Computed properties of Sr5LaN4 (C2/m)

The starting structure is a calculated one from the Alexandria database (agm006124929).

r2SCAN: meta-GGA DFT (VASP), gave the structure
PBEsol: plane-wave DFT (VASP), relaxed for itself
PET-MAD-S 1.6: machine-learned potential, relaxed for itself

Computing times, on virtual CPUs of a shared Intel Xeon server
Method | k-points | One run
r2SCAN (VASP) | 9×4×9 | not given
r2SCAN (GPAW) | 9×4×9 | 60 min on 8 CPUs
PBEsol (VASP) | 9×4×9 | not given
OFR2 (VASP) | 9×4×9 | not given
PET-MAD-S 1.6 | n/a | under 1 s on 1 CPU
One run is the wall time to compute the 10-atom cell from scratch, at fixed geometry with those k-points, plus any analysis of its bands, orbitals and charges, which differs between methods.

The density of states is a broadened average over interpolated bands, and can be 20% or more from the value at the Fermi level itself. The k-mesh alone can make changes of about 3% in the density of states, so its trend here is hardly resolved. A review of the runs doubts the density of states, as the average over energy may be far from the value at the Fermi level itself, and can even change the other way.

data_Sr5LaN4
_symmetry_space_group_name_H-M 'C2/m'
_symmetry_Int_Tables_number 12
_cell_length_a 16.633
_cell_length_b 3.797
_cell_length_c 7.775
_cell_angle_alpha 90
_cell_angle_beta 100.82
_cell_angle_gamma 90
loop_
_atom_site_label
_atom_site_fract_x
_atom_site_fract_y
_atom_site_fract_z
N1 0.1622 0 0.5825
N2 0.5026 0 0.2563
Sr1 0 0 0
Sr2 0.3323 0 0.6361
Sr3 0.3483 0 0.2108
La1 0 0 0.5

Formation energy (eV/atom): r2SCAN gives −0.818, PBEsol gives −0.740, PET-MAD-S 1.6 gives −0.847
Volume per atom (Å³): r2SCAN gives 24.12, PBEsol gives 23.37, PET-MAD-S 1.6 gives 23.79
Bulk modulus (GPa): PET-MAD-S 1.6 gives 46
Density of states at E_F (states/eV per atom): r2SCAN gives 0.29, PBEsol gives 0.31

It has no band gap in r2SCAN, and the states at the Fermi level are mainly N p.

At 0 K, PET-MAD-S 1.6 finds no imaginary vibration in a supercell of 20 atoms.